Relaxed structures: TaNb5N3

In TaNb5N3, every Ta atom was replaced by Ti or V. Each began in the structure of TaNb5N3, and the atoms and the lattice relaxed within its symmetry.

TaNb5N3 (Cm), relaxed in PBEsol (our DFT code):
{"group": "Cm", "cell": {"a": 5.267, "b": 9.106, "c": 4.945, "beta": 90.09}, "sites": [["N", "2a", 0.0019, 0, 0.0004], ["N", "4b", 0.4997, 0.1653, 0.4993], ["Nb", "2a", 0.1664, 0.5, 0.7541], ["Nb", "4b", 0.1662, 0.167, 0.7503], ["Nb", "4b", 0.3332, 0.3333, 0.2491], ["Ta", "2a", 0.3336, 0, 0.2481]]}

TaNb5N3 (Cm), relaxed in vdW-DF3-opt2 (Quantum ESPRESSO):
{"group": "Cm", "cell": {"a": 5.291, "b": 9.146, "c": 4.969, "beta": 90.08}, "sites": [["N", "2a", 0.0019, 0, 0.0004], ["N", "4b", 0.4997, 0.1653, 0.4993], ["Nb", "2a", 0.1662, 0.5, 0.7547], ["Nb", "4b", 0.1662, 0.167, 0.7507], ["Nb", "4b", 0.3332, 0.3332, 0.2486], ["Ta", "2a", 0.3337, 0, 0.2475]]}

TaNb5N3 (Cm), relaxed in r2SCAN+SOC (our DFT code):
{"group": "Cm", "cell": {"a": 5.303, "b": 9.168, "c": 4.973, "beta": 90.15}, "sites": [["N", "2a", 0.0025, 0, 0.0007], ["N", "4b", 0.4995, 0.165, 0.4989], ["Nb", "2a", 0.1659, 0.5, 0.7552], ["Nb", "4b", 0.1664, 0.167, 0.751], ["Nb", "4b", 0.333, 0.3332, 0.2483], ["Ta", "2a", 0.3338, 0, 0.2477]]}

TaNb5N3 (Cm), relaxed in HSE06 (our DFT code):
{"group": "Cm", "cell": {"a": 5.275, "b": 9.119, "c": 4.948, "beta": 90.08}, "sites": [["N", "2a", 0.0018, 0, 0.0001], ["N", "4b", 0.4997, 0.1654, 0.4994], ["Nb", "2a", 0.1659, 0.5, 0.7545], ["Nb", "4b", 0.1663, 0.1672, 0.7508], ["Nb", "4b", 0.3331, 0.3332, 0.2486], ["Ta", "2a", 0.334, 0, 0.2477]]}

TiNb5N3 (Cm), relaxed in PBEsol (our DFT code):
{"group": "Cm", "cell": {"a": 5.225, "b": 9.114, "c": 4.903, "beta": 91.01}, "sites": [["N", "2a", 0.4948, 0.5, 0.9962], ["N", "4b", 0.0028, 0.3338, 0.5037], ["Nb", "2a", 0.3317, 0, 0.2533], ["Nb", "4b", 0.1709, 0.1667, 0.7527], ["Nb", "4b", 0.3292, 0.333, 0.2457], ["Ti", "2a", 0.1676, 0.5, 0.7462]]}

TiNb5N3 (Cm), relaxed in vdW-DF3-opt2 (Quantum ESPRESSO):
{"group": "Cm", "cell": {"a": 5.249, "b": 9.158, "c": 4.926, "beta": 91.05}, "sites": [["N", "2a", 0.4945, 0.5, 0.996], ["N", "4b", 0.0029, 0.3338, 0.5038], ["Nb", "2a", 0.3318, 0, 0.2529], ["Nb", "4b", 0.1711, 0.1667, 0.7533], ["Nb", "4b", 0.3291, 0.333, 0.2452], ["Ti", "2a", 0.1675, 0.5, 0.7465]]}

TiNb5N3 (Cm), relaxed in HSE06 (our DFT code):
{"group": "Cm", "cell": {"a": 5.219, "b": 9.145, "c": 4.908, "beta": 91.22}, "sites": [["N", "2a", 0.4943, 0.5, 0.9963], ["N", "4b", 0.0029, 0.3331, 0.5037], ["Nb", "2a", 0.3312, 0, 0.2541], ["Nb", "4b", 0.1727, 0.1672, 0.7539], ["Nb", "4b", 0.3275, 0.3326, 0.2443], ["Ti", "2a", 0.1682, 0.5, 0.7457]]}

VNb5N3 (Cm), relaxed in r2SCAN (our DFT code):
{"group": "Cm", "cell": {"a": 5.222, "b": 9.099, "c": 4.918, "beta": 91.49}, "sites": [["N", "2a", 0.4901, 0.5, 0.9892], ["N", "4b", 0.0048, 0.336, 0.5084], ["Nb", "2a", 0.335, 0, 0.2498], ["Nb", "4b", 0.1701, 0.1669, 0.7533], ["Nb", "4b", 0.3283, 0.335, 0.2459], ["V", "2a", 0.1686, 0.5, 0.7459]]}

VNb5N3 (Cm), relaxed in PBEsol (our DFT code):
{"group": "Cm", "cell": {"a": 5.188, "b": 9.036, "c": 4.886, "beta": 91.51}, "sites": [["N", "2a", 0.4897, 0.5, 0.9894], ["N", "4b", 0.0048, 0.3362, 0.5083], ["Nb", "2a", 0.3343, 0, 0.2498], ["Nb", "4b", 0.1699, 0.1665, 0.7526], ["Nb", "4b", 0.3289, 0.3349, 0.2471], ["V", "2a", 0.1689, 0.5, 0.7446]]}

VNb5N3 (Cm), relaxed in vdW-DF3-opt2 (Quantum ESPRESSO):
{"group": "Cm", "cell": {"a": 5.212, "b": 9.079, "c": 4.91, "beta": 91.5}, "sites": [["N", "2a", 0.4897, 0.5, 0.9893], ["N", "4b", 0.0048, 0.3362, 0.5084], ["Nb", "2a", 0.3345, 0, 0.2494], ["Nb", "4b", 0.1699, 0.1666, 0.753], ["Nb", "4b", 0.3289, 0.3349, 0.2466], ["V", "2a", 0.1686, 0.5, 0.7453]]}

VNb5N3 (Cm), relaxed in r2SCAN+SOC (our DFT code):
{"group": "Cm", "cell": {"a": 5.221, "b": 9.1, "c": 4.918, "beta": 91.48}, "sites": [["N", "2a", 0.49, 0.5, 0.9892], ["N", "4b", 0.0048, 0.336, 0.5084], ["Nb", "2a", 0.3352, 0, 0.2497], ["Nb", "4b", 0.17, 0.1669, 0.7533], ["Nb", "4b", 0.3284, 0.335, 0.2459], ["V", "2a", 0.1684, 0.5, 0.7459]]}

VNb5N3 (Cm), relaxed in HSE06 (our DFT code):
{"group": "Cm", "cell": {"a": 5.19, "b": 9.036, "c": 4.89, "beta": 91.41}, "sites": [["N", "2a", 0.4902, 0.5, 0.9892], ["N", "4b", 0.0048, 0.3363, 0.5082], ["Nb", "2a", 0.336, 0, 0.2491], ["Nb", "4b", 0.17, 0.1674, 0.7531], ["Nb", "4b", 0.3285, 0.3349, 0.2463], ["V", "2a", 0.1673, 0.5, 0.7465]]}
